Relaxed structures: Co4Ti3Fe

In Co4Ti3Fe, every Fe atom was replaced by Al, Mn or Ni. Each began in the structure of Co4Ti3Fe, and the atoms and the lattice relaxed within its symmetry.

Co4Ti3Fe (Im-3m), spin-polarized, relaxed in vdW-DF-cx (VASP):
{"group": "Im-3m", "cell": {"a": 5.783}, "sites": [["Co", "8c", 0.25, 0.25, 0.25], ["Fe", "2a", 0, 0, 0], ["Ti", "6b", 0, 0, 0.5]]}

Co4Ti3Fe (Im-3m), spin-polarized, relaxed in r2SCAN+rVV10 (our DFT code):
{"group": "Im-3m", "cell": {"a": 5.882}, "sites": [["Co", "8c", 0.25, 0.25, 0.25], ["Fe", "2a", 0, 0, 0], ["Ti", "6b", 0, 0, 0.5]]}

Co4Ti3Al (Im-3m), spin-polarized, relaxed in r2SCAN (our DFT code):
{"group": "Im-3m", "cell": {"a": 5.899}, "sites": [["Al", "2a", 0, 0, 0], ["Co", "8c", 0.25, 0.25, 0.25], ["Ti", "6b", 0, 0, 0.5]]}

Co4Ti3Al (Im-3m), spin-polarized, relaxed in vdW-DF-cx (VASP):
{"group": "Im-3m", "cell": {"a": 5.827}, "sites": [["Al", "2a", 0, 0, 0], ["Co", "8c", 0.25, 0.25, 0.25], ["Ti", "6b", 0, 0, 0.5]]}

Co4Ti3Al (Im-3m), spin-polarized, relaxed in r2SCAN+rVV10 (our DFT code):
{"group": "Im-3m", "cell": {"a": 5.884}, "sites": [["Al", "2a", 0, 0, 0], ["Co", "8c", 0.25, 0.25, 0.25], ["Ti", "6b", 0, 0, 0.5]]}

Co4Ti3Mn (Im-3m), spin-polarized, relaxed in vdW-DF-cx (VASP):
{"group": "Im-3m", "cell": {"a": 5.813}, "sites": [["Co", "8c", 0.25, 0.25, 0.25], ["Mn", "2a", 0, 0, 0], ["Ti", "6b", 0, 0, 0.5]]}

Co4Ti3Mn (Im-3m), spin-polarized, relaxed in r2SCAN+rVV10 (our DFT code):
{"group": "Im-3m", "cell": {"a": 5.884}, "sites": [["Co", "8c", 0.25, 0.25, 0.25], ["Mn", "2a", 0, 0, 0], ["Ti", "6b", 0, 0, 0.5]]}

Co4Ti3Ni (Im-3m), spin-polarized, unstable to distortion according to a learned potential, relaxed in PBEsol (our DFT code):
{"group": "Im-3m", "cell": {"a": 5.742}, "sites": [["Co", "8c", 0.25, 0.25, 0.25], ["Ni", "2a", 0, 0, 0], ["Ti", "6b", 0, 0, 0.5]]}

Co4Ti3Ni (Im-3m), spin-polarized, unstable to distortion according to a learned potential, relaxed in vdW-DF-cx (VASP):
{"group": "Im-3m", "cell": {"a": 5.748}, "sites": [["Co", "8c", 0.25, 0.25, 0.25], ["Ni", "2a", 0, 0, 0], ["Ti", "6b", 0, 0, 0.5]]}

Co4Ti3Ni (Im-3m), spin-polarized, unstable to distortion according to a learned potential, relaxed in r2SCAN+rVV10 (our DFT code):
{"group": "Im-3m", "cell": {"a": 5.81}, "sites": [["Co", "8c", 0.25, 0.25, 0.25], ["Ni", "2a", 0, 0, 0], ["Ti", "6b", 0, 0, 0.5]]}

Co4Ti3Al (Im-3m), held on the lattice of Co4Ti3Fe, spin-polarized, relaxed in r2SCAN (our DFT code):
{"group": "Im-3m", "cell": {"a": 5.9}, "sites": [["Al", "2a", 0, 0, 0], ["Co", "8c", 0.25, 0.25, 0.25], ["Ti", "6b", 0, 0, 0.5]]}

Co4Ti3Al (Im-3m), held on the lattice of Co4Ti3Fe, spin-polarized, relaxed in PBEsol (our DFT code):
{"group": "Im-3m", "cell": {"a": 5.782}, "sites": [["Al", "2a", 0, 0, 0], ["Co", "8c", 0.25, 0.25, 0.25], ["Ti", "6b", 0, 0, 0.5]]}

Co4Ti3Al (Im-3m), held on the lattice of Co4Ti3Fe, spin-polarized, relaxed in vdW-DF-cx (VASP):
{"group": "Im-3m", "cell": {"a": 5.784}, "sites": [["Al", "2a", 0, 0, 0], ["Co", "8c", 0.25, 0.25, 0.25], ["Ti", "6b", 0, 0, 0.5]]}

Co4Ti3Al (Im-3m), held on the lattice of Co4Ti3Fe, spin-polarized, relaxed in r2SCAN+rVV10 (our DFT code):
{"group": "Im-3m", "cell": {"a": 5.882}, "sites": [["Al", "2a", 0, 0, 0], ["Co", "8c", 0.25, 0.25, 0.25], ["Ti", "6b", 0, 0, 0.5]]}
